Relaxed structures: Hf3IrAl3Si2

In Hf3IrAl3Si2, every Ir atom was replaced by Cu, Pt or Au. Each began in the structure of Hf3IrAl3Si2, and the atoms and the lattice relaxed within its symmetry.

Hf3IrAl3Si2 (P-62m), relaxed in rVV10 (Quantum ESPRESSO):
{"group": "P-62m", "cell": {"a": 6.603, "c": 4.02}, "sites": [["Al", "3g", 0, 0.758, 0.5], ["Hf", "3f", 0, 0.4271, 0], ["Ir", "1a", 0, 0, 0], ["Si", "2d", "1/3", "2/3", 0.5]]}

Hf3IrAl3Si2 (P-62m), relaxed in TPSS (VASP):
{"group": "P-62m", "cell": {"a": 6.542, "c": 3.986}, "sites": [["Al", "3g", 0, 0.7585, 0.5], ["Hf", "3f", 0, 0.4284, 0], ["Ir", "1a", 0, 0, 0], ["Si", "2d", "1/3", "2/3", 0.5]]}

Hf3IrAl3Si2 (P-62m), relaxed in SCAN+rVV10 (VASP):
{"group": "P-62m", "cell": {"a": 6.525, "c": 3.942}, "sites": [["Al", "3g", 0, 0.7585, 0.5], ["Hf", "3f", 0, 0.4233, 0], ["Ir", "1a", 0, 0, 0], ["Si", "2d", "1/3", "2/3", 0.5]]}

Hf3IrAl3Si2 (P-62m), relaxed in optB88-vdW (CP2K):
{"group": "P-62m", "cell": {"a": 6.611, "c": 3.978}, "sites": [["Al", "3g", 0, 0.7571, 0.5], ["Hf", "3f", 0, 0.4208, 0], ["Ir", "1a", 0, 0, 0], ["Si", "2d", "1/3", "2/3", 0.5]]}

Hf3CuAl3Si2 (P-62m), relaxed in PBEsol (our DFT code):
{"group": "P-62m", "cell": {"a": 6.674, "c": 3.716}, "sites": [["Al", "3g", 0, 0.7521, 0.5], ["Cu", "1a", 0, 0, 0], ["Hf", "3f", 0, 0.3963, 0], ["Si", "2d", "1/3", "2/3", 0.5]]}

Hf3CuAl3Si2 (P-62m), relaxed in rVV10 (Quantum ESPRESSO):
{"group": "P-62m", "cell": {"a": 6.738, "c": 3.774}, "sites": [["Al", "3g", 0, 0.7517, 0.5], ["Cu", "1a", 0, 0, 0], ["Hf", "3f", 0, 0.3976, 0], ["Si", "2d", "1/3", "2/3", 0.5]]}

Hf3CuAl3Si2 (P-62m), relaxed in TPSS (VASP):
{"group": "P-62m", "cell": {"a": 6.685, "c": 3.734}, "sites": [["Al", "3g", 0, 0.7517, 0.5], ["Cu", "1a", 0, 0, 0], ["Hf", "3f", 0, 0.397, 0], ["Si", "2d", "1/3", "2/3", 0.5]]}

Hf3CuAl3Si2 (P-62m), relaxed in SCAN+rVV10 (VASP):
{"group": "P-62m", "cell": {"a": 6.651, "c": 3.712}, "sites": [["Al", "3g", 0, 0.7531, 0.5], ["Cu", "1a", 0, 0, 0], ["Hf", "3f", 0, 0.3958, 0], ["Si", "2d", "1/3", "2/3", 0.5]]}

Hf3PtAl3Si2 (P-62m), relaxed in PBEsol (our DFT code):
{"group": "P-62m", "cell": {"a": 6.681, "c": 3.829}, "sites": [["Al", "3g", 0, 0.75, 0.5], ["Hf", "3f", 0, 0.413, 0], ["Pt", "1a", 0, 0, 0], ["Si", "2d", "1/3", "2/3", 0.5]]}

Hf3PtAl3Si2 (P-62m), relaxed in rVV10 (Quantum ESPRESSO):
{"group": "P-62m", "cell": {"a": 6.728, "c": 3.908}, "sites": [["Al", "3g", 0, 0.7501, 0.5], ["Hf", "3f", 0, 0.4172, 0], ["Pt", "1a", 0, 0, 0], ["Si", "2d", "1/3", "2/3", 0.5]]}

Hf3PtAl3Si2 (P-62m), relaxed in TPSS (VASP):
{"group": "P-62m", "cell": {"a": 6.676, "c": 3.868}, "sites": [["Al", "3g", 0, 0.7504, 0.5], ["Hf", "3f", 0, 0.4161, 0], ["Pt", "1a", 0, 0, 0], ["Si", "2d", "1/3", "2/3", 0.5]]}

Hf3PtAl3Si2 (P-62m), relaxed in SCAN+rVV10 (VASP):
{"group": "P-62m", "cell": {"a": 6.658, "c": 3.825}, "sites": [["Al", "3g", 0, 0.7512, 0.5], ["Hf", "3f", 0, 0.4106, 0], ["Pt", "1a", 0, 0, 0], ["Si", "2d", "1/3", "2/3", 0.5]]}

Hf3AuAl3Si2 (P-62m), relaxed in PBEsol (our DFT code):
{"group": "P-62m", "cell": {"a": 6.796, "c": 3.758}, "sites": [["Al", "3g", 0, 0.7391, 0.5], ["Au", "1a", 0, 0, 0], ["Hf", "3f", 0, 0.4074, 0], ["Si", "2d", "1/3", "2/3", 0.5]]}

Hf3AuAl3Si2 (P-62m), relaxed in rVV10 (Quantum ESPRESSO):
{"group": "P-62m", "cell": {"a": 6.869, "c": 3.818}, "sites": [["Al", "3g", 0, 0.7376, 0.5], ["Au", "1a", 0, 0, 0], ["Hf", "3f", 0, 0.4087, 0], ["Si", "2d", "1/3", "2/3", 0.5]]}

Hf3AuAl3Si2 (P-62m), relaxed in TPSS (VASP):
{"group": "P-62m", "cell": {"a": 6.813, "c": 3.777}, "sites": [["Al", "3g", 0, 0.7383, 0.5], ["Au", "1a", 0, 0, 0], ["Hf", "3f", 0, 0.408, 0], ["Si", "2d", "1/3", "2/3", 0.5]]}

Hf3AuAl3Si2 (P-62m), relaxed in SCAN+rVV10 (VASP):
{"group": "P-62m", "cell": {"a": 6.767, "c": 3.755}, "sites": [["Al", "3g", 0, 0.7415, 0.5], ["Au", "1a", 0, 0, 0], ["Hf", "3f", 0, 0.4064, 0], ["Si", "2d", "1/3", "2/3", 0.5]]}

Hf3AuAl3Si2 (P-62m), relaxed in optB88-vdW (CP2K):
{"group": "P-62m", "cell": {"a": 6.851, "c": 3.803}, "sites": [["Al", "3g", 0, 0.7382, 0.5], ["Au", "1a", 0, 0, 0], ["Hf", "3f", 0, 0.4058, 0], ["Si", "2d", "1/3", "2/3", 0.5]]}
